Relaxed structures: Zn5SSe4

In Zn5SSe4, every Zn atom was replaced by Be, Mg or Cd. Each began in the structure of Zn5SSe4, and the atoms and the lattice relaxed within its symmetry.

Zn5SSe4 (R3m), relaxed in PBEsol+D3(BJ) (VASP):
{"group": "R3m", "cell": {"a": 3.909, "c": 47.891}, "sites": [["S", "3a", 0, 0, 0.6524], ["Se", "3a", 0, 0, 0.0503], ["Se", "3a", 0, 0, 0.2535], ["Se", "3a", 0, 0, 0.4514], ["Se", "3a", 0, 0, 0.8524], ["Zn", "3a", 0, 0, 0.2031], ["Zn", "3a", 0, 0, 0.401], ["Zn", "3a", 0, 0, 0.6044], ["Zn", "3a", 0, 0, 0.8021], ["Zn", "3a", 0, 0, 0.9997]]}

Zn5SSe4 (R3m), relaxed in r2SCAN-L (VASP):
{"group": "R3m", "cell": {"a": 3.976, "c": 48.74}, "sites": [["S", "3a", 0, 0, 0.6522], ["Se", "3a", 0, 0, 0.0503], ["Se", "3a", 0, 0, 0.2534], ["Se", "3a", 0, 0, 0.4515], ["Se", "3a", 0, 0, 0.8525], ["Zn", "3a", 0, 0, 0.203], ["Zn", "3a", 0, 0, 0.4011], ["Zn", "3a", 0, 0, 0.6042], ["Zn", "3a", 0, 0, 0.8021], ["Zn", "3a", 0, 0, 0.9997]]}

Zn5SSe4 (R3m), relaxed in r2SCAN+D3(BJ)-ATM+SOC (our DFT code):
{"group": "R3m", "cell": {"a": 3.951, "c": 48.412}, "sites": [["S", "3a", 0, 0, 0.6523], ["Se", "3a", 0, 0, 0.0504], ["Se", "3a", 0, 0, 0.2535], ["Se", "3a", 0, 0, 0.4514], ["Se", "3a", 0, 0, 0.8524], ["Zn", "3a", 0, 0, 0.2031], ["Zn", "3a", 0, 0, 0.401], ["Zn", "3a", 0, 0, 0.6042], ["Zn", "3a", 0, 0, 0.802], ["Zn", "3a", 0, 0, 0.9998]]}

Be5SSe4 (R3m), relaxed in PBEsol (our DFT code):
{"group": "R3m", "cell": {"a": 3.587, "c": 43.918}, "sites": [["Be", "3a", 0, 0, 0.2031], ["Be", "3a", 0, 0, 0.401], ["Be", "3a", 0, 0, 0.6043], ["Be", "3a", 0, 0, 0.802], ["Be", "3a", 0, 0, 0.9997], ["S", "3a", 0, 0, 0.652], ["Se", "3a", 0, 0, 0.0504], ["Se", "3a", 0, 0, 0.2536], ["Se", "3a", 0, 0, 0.4515], ["Se", "3a", 0, 0, 0.8525]]}

Be5SSe4 (R3m), relaxed in r2SCAN-L (VASP):
{"group": "R3m", "cell": {"a": 3.609, "c": 44.188}, "sites": [["Be", "3a", 0, 0, 0.2031], ["Be", "3a", 0, 0, 0.4009], ["Be", "3a", 0, 0, 0.6044], ["Be", "3a", 0, 0, 0.802], ["Be", "3a", 0, 0, 0.9997], ["S", "3a", 0, 0, 0.6519], ["Se", "3a", 0, 0, 0.0504], ["Se", "3a", 0, 0, 0.2536], ["Se", "3a", 0, 0, 0.4515], ["Se", "3a", 0, 0, 0.8526]]}

Be5SSe4 (R3m), relaxed in r2SCAN+D3(BJ)-ATM+SOC (our DFT code):
{"group": "R3m", "cell": {"a": 3.595, "c": 44.017}, "sites": [["Be", "3a", 0, 0, 0.203], ["Be", "3a", 0, 0, 0.401], ["Be", "3a", 0, 0, 0.6043], ["Be", "3a", 0, 0, 0.802], ["Be", "3a", 0, 0, 0.9998], ["S", "3a", 0, 0, 0.6519], ["Se", "3a", 0, 0, 0.0505], ["Se", "3a", 0, 0, 0.2535], ["Se", "3a", 0, 0, 0.4515], ["Se", "3a", 0, 0, 0.8525]]}

Mg5SSe4 (R3m), relaxed in r2SCAN (our DFT code):
{"group": "R3m", "cell": {"a": 4.163, "c": 51.043}, "sites": [["Mg", "3a", 0, 0, 0.2031], ["Mg", "3a", 0, 0, 0.4009], ["Mg", "3a", 0, 0, 0.6043], ["Mg", "3a", 0, 0, 0.802], ["Mg", "3a", 0, 0, 0.9998], ["S", "3a", 0, 0, 0.6523], ["Se", "3a", 0, 0, 0.0503], ["Se", "3a", 0, 0, 0.2536], ["Se", "3a", 0, 0, 0.4514], ["Se", "3a", 0, 0, 0.8525]]}

Mg5SSe4 (R3m), relaxed in r2SCAN-L (VASP):
{"group": "R3m", "cell": {"a": 4.142, "c": 50.782}, "sites": [["Mg", "3a", 0, 0, 0.2033], ["Mg", "3a", 0, 0, 0.4008], ["Mg", "3a", 0, 0, 0.6043], ["Mg", "3a", 0, 0, 0.8021], ["Mg", "3a", 0, 0, 0.9997], ["S", "3a", 0, 0, 0.6523], ["Se", "3a", 0, 0, 0.0501], ["Se", "3a", 0, 0, 0.2537], ["Se", "3a", 0, 0, 0.4513], ["Se", "3a", 0, 0, 0.8525]]}

Mg5SSe4 (R3m), relaxed in r2SCAN+D3(BJ)-ATM+SOC (our DFT code):
{"group": "R3m", "cell": {"a": 4.146, "c": 50.828}, "sites": [["Mg", "3a", 0, 0, 0.0002], ["Mg", "3a", 0, 0, 0.198], ["Mg", "3a", 0, 0, 0.3957], ["Mg", "3a", 0, 0, 0.5991], ["Mg", "3a", 0, 0, 0.7969], ["S", "3a", 0, 0, 0.3477], ["Se", "3a", 0, 0, 0.1475], ["Se", "3a", 0, 0, 0.5487], ["Se", "3a", 0, 0, 0.7464], ["Se", "3a", 0, 0, 0.9498]]}

Cd5SSe4 (R3m), relaxed in PBEsol+D3(BJ) (VASP):
{"group": "R3m", "cell": {"a": 4.228, "c": 51.801}, "sites": [["Cd", "3a", 0, 0, 0.0002], ["Cd", "3a", 0, 0, 0.198], ["Cd", "3a", 0, 0, 0.3958], ["Cd", "3a", 0, 0, 0.599], ["Cd", "3a", 0, 0, 0.7969], ["S", "3a", 0, 0, 0.3474], ["Se", "3a", 0, 0, 0.1476], ["Se", "3a", 0, 0, 0.5487], ["Se", "3a", 0, 0, 0.7466], ["Se", "3a", 0, 0, 0.9498]]}

Cd5SSe4 (R3m), relaxed in r2SCAN-L (VASP):
{"group": "R3m", "cell": {"a": 4.319, "c": 52.931}, "sites": [["Cd", "3a", 0, 0, 0.2031], ["Cd", "3a", 0, 0, 0.4009], ["Cd", "3a", 0, 0, 0.6042], ["Cd", "3a", 0, 0, 0.802], ["Cd", "3a", 0, 0, 0.9998], ["S", "3a", 0, 0, 0.6525], ["Se", "3a", 0, 0, 0.0502], ["Se", "3a", 0, 0, 0.2535], ["Se", "3a", 0, 0, 0.4513], ["Se", "3a", 0, 0, 0.8524]]}

Cd5SSe4 (R3m), relaxed in r2SCAN+D3(BJ)-ATM+SOC (our DFT code):
{"group": "R3m", "cell": {"a": 4.281, "c": 52.469}, "sites": [["Cd", "3a", 0, 0, 0.2031], ["Cd", "3a", 0, 0, 0.401], ["Cd", "3a", 0, 0, 0.6041], ["Cd", "3a", 0, 0, 0.802], ["Cd", "3a", 0, 0, 0.9999], ["S", "3a", 0, 0, 0.6525], ["Se", "3a", 0, 0, 0.0503], ["Se", "3a", 0, 0, 0.2534], ["Se", "3a", 0, 0, 0.4513], ["Se", "3a", 0, 0, 0.8524]]}
